Relaxed structures: TaSe2

In TaSe2, one Se atom in 16 was replaced by P, Te or Bi. All runs used one cell of 24 atoms, in which the atoms and the lattice relaxed.

P substituting for Se in TaSe2 (P63/mmc), 1 in 16, relaxed in PBE+D3(BJ) (GPAW):
{"group": "P3m1", "cell": {"a": 6.843, "c": 12.596}, "sites": [["P", "1a", 0, 0, 0.874], ["Se", "1a", 0, 0, 0.6141], ["Se", "1c", "2/3", "1/3", 0.116], ["Se", "1c", "2/3", "1/3", 0.3815], ["Se", "3d", 0.0005, 0.5002, 0.6189], ["Se", "3d", 0.1659, 0.3318, 0.1148], ["Se", "3d", 0.1666, 0.3333, 0.3826], ["Se", "3d", 0.5007, 0.0014, 0.8855], ["Ta", "1a", 0, 0, 0.2495], ["Ta", "1c", "2/3", "1/3", 0.7512], ["Ta", "3d", 0.0018, 0.5009, 0.2485], ["Ta", "3d", 0.1627, 0.3254, 0.7542]]}

Te substituting for Se in TaSe2 (P63/mmc), 1 in 16, relaxed in PBE+D3(BJ) (GPAW):
{"group": "P3m1", "cell": {"a": 6.875, "c": 12.762}, "sites": [["Se", "1a", 0, 0, 0.6224], ["Se", "1c", "2/3", "1/3", 0.1195], ["Se", "1c", "2/3", "1/3", 0.3836], ["Se", "3d", 0.1668, 0.3335, 0.3831], ["Se", "3d", 0.1669, 0.3337, 0.1207], ["Se", "3d", 0.5009, 0.0018, 0.8796], ["Se", "3d", 0.5017, 0.0034, 0.6135], ["Ta", "1a", 0, 0, 0.2519], ["Ta", "1c", "2/3", "1/3", 0.7465], ["Ta", "3d", 0.1739, 0.3477, 0.746], ["Ta", "3d", 0.5008, 0.0016, 0.2517], ["Te", "1a", 0, 0, 0.8926]]}

Bi substituting for Se in TaSe2 (P63/mmc), 1 in 16, relaxed in PBE+D3(BJ) (GPAW):
{"group": "P3m1", "cell": {"a": 6.785, "c": 12.971}, "sites": [["Bi", "1a", 0, 0, 0.9248], ["Se", "1a", 0, 0, 0.6076], ["Se", "1c", "2/3", "1/3", 0.1187], ["Se", "1c", "2/3", "1/3", 0.3863], ["Se", "3d", 0.0039, 0.5019, 0.6135], ["Se", "3d", 0.1673, 0.3347, 0.1242], ["Se", "3d", 0.1675, 0.335, 0.3825], ["Se", "3d", 0.5007, 0.0014, 0.8752], ["Ta", "1a", 0, 0, 0.2542], ["Ta", "1c", "2/3", "1/3", 0.7445], ["Ta", "3d", 0.1618, 0.3236, 0.7398], ["Ta", "3d", 0.5043, 0.0086, 0.2527]]}
